Relaxed structures: Ga2O3

Hydrostatic pressure was applied to Ga2O3. The atoms and the lattice relaxed at each pressure.

Ga2O3 (R-3c), relaxed in PBE (ABINIT):
{"group": "R-3c", "cell": {"a": 5.055, "c": 13.616}, "sites": [["Ga", "12c", 0, 0, 0.1441], ["O", "18e", 0, 0.3031, 0.75]]}

Ga2O3 (R-3c), at 1.5 GPa, relaxed in PBE (ABINIT):
{"group": "R-3c", "cell": {"a": 5.044, "c": 13.575}, "sites": [["Ga", "12c", 0, 0, 0.1441], ["O", "18e", 0, 0.3031, 0.25]]}

Ga2O3 (R-3c), at 3 GPa, relaxed in PBE (ABINIT):
{"group": "R-3c", "cell": {"a": 5.034, "c": 13.535}, "sites": [["Ga", "12c", 0, 0, 0.1441], ["O", "18e", 0, 0.3031, 0.75]]}

Ga2O3 (R-3c), at 6 GPa, relaxed in PBE (ABINIT):
{"group": "R-3c", "cell": {"a": 5.013, "c": 13.459}, "sites": [["Ga", "12c", 0, 0, 0.144], ["O", "18e", 0, 0.3031, 0.25]]}
